Relaxed structures: Ba3Au2Zn2P4

Hydrostatic pressure was applied to Ba3Au2Zn2P4. The atoms and the lattice relaxed at each pressure.

Ba3Au2Zn2P4 (P-3m1), at 2 GPa, relaxed in r2SCAN (VASP):
{"group": "P-3m1", "cell": {"a": 4.28, "c": 16.375}, "sites": [["Au", "2d", "1/3", "2/3", 0.1408], ["Ba", "1a", 0, 0, 0], ["Ba", "2c", 0, 0, 0.2811], ["P", "2d", "1/3", "2/3", 0.4058], ["P", "2d", "1/3", "2/3", 0.8601], ["Zn", "2d", "1/3", "2/3", 0.5554]]}

Ba3Au2Zn2P4 (P-3m1), at 2 GPa, relaxed in PBEsol (GPAW):
{"group": "P-3m1", "cell": {"a": 4.246, "c": 16.251}, "sites": [["Au", "2d", "1/3", "2/3", 0.1416], ["Ba", "1a", 0, 0, 0], ["Ba", "2c", 0, 0, 0.2823], ["P", "2d", "1/3", "2/3", 0.4057], ["P", "2d", "1/3", "2/3", 0.8597], ["Zn", "2d", "1/3", "2/3", 0.556]]}

Ba3Au2Zn2P4 (P-3m1), at 4 GPa, relaxed in r2SCAN (VASP):
{"group": "P-3m1", "cell": {"a": 4.246, "c": 16.218}, "sites": [["Au", "2d", "1/3", "2/3", 0.141], ["Ba", "1a", 0, 0, 0], ["Ba", "2c", 0, 0, 0.2812], ["P", "2d", "1/3", "2/3", 0.4055], ["P", "2d", "1/3", "2/3", 0.8601], ["Zn", "2d", "1/3", "2/3", 0.5558]]}

Ba3Au2Zn2P4 (P-3m1), at 4 GPa, relaxed in PBEsol (GPAW):
{"group": "P-3m1", "cell": {"a": 4.215, "c": 16.084}, "sites": [["Au", "2d", "1/3", "2/3", 0.1417], ["Ba", "1a", 0, 0, 0], ["Ba", "2c", 0, 0, 0.2823], ["P", "2d", "1/3", "2/3", 0.4054], ["P", "2d", "1/3", "2/3", 0.8598], ["Zn", "2d", "1/3", "2/3", 0.5565]]}

Ba3Au2Zn2P4 (P-3m1), at 6 GPa, relaxed in r2SCAN (VASP):
{"group": "P-3m1", "cell": {"a": 4.216, "c": 16.075}, "sites": [["Au", "2d", "1/3", "2/3", 0.1411], ["Ba", "1a", 0, 0, 0], ["Ba", "2c", 0, 0, 0.2813], ["P", "2d", "1/3", "2/3", 0.4052], ["P", "2d", "1/3", "2/3", 0.8602], ["Zn", "2d", "1/3", "2/3", 0.5561]]}

Ba3Au2Zn2P4 (P-3m1), at 6 GPa, relaxed in PBEsol (GPAW):
{"group": "P-3m1", "cell": {"a": 4.187, "c": 15.939}, "sites": [["Au", "2d", "1/3", "2/3", 0.1419], ["Ba", "1a", 0, 0, 0], ["Ba", "2c", 0, 0, 0.2824], ["P", "2d", "1/3", "2/3", 0.405], ["P", "2d", "1/3", "2/3", 0.8599], ["Zn", "2d", "1/3", "2/3", 0.5569]]}

Ba3Au2Zn2P4 (P-3m1), at 8 GPa, relaxed in r2SCAN (VASP):
{"group": "P-3m1", "cell": {"a": 4.19, "c": 15.942}, "sites": [["Au", "2d", "1/3", "2/3", 0.1412], ["Ba", "1a", 0, 0, 0], ["Ba", "2c", 0, 0, 0.2813], ["P", "2d", "1/3", "2/3", 0.4049], ["P", "2d", "1/3", "2/3", 0.8603], ["Zn", "2d", "1/3", "2/3", 0.5564]]}

Ba3Au2Zn2P4 (P-3m1), at 8 GPa, relaxed in PBEsol (GPAW):
{"group": "P-3m1", "cell": {"a": 4.163, "c": 15.792}, "sites": [["Au", "2d", "1/3", "2/3", 0.142], ["Ba", "1a", 0, 0, 0], ["Ba", "2c", 0, 0, 0.2825], ["P", "2d", "1/3", "2/3", 0.4047], ["P", "2d", "1/3", "2/3", 0.86], ["Zn", "2d", "1/3", "2/3", 0.5573]]}
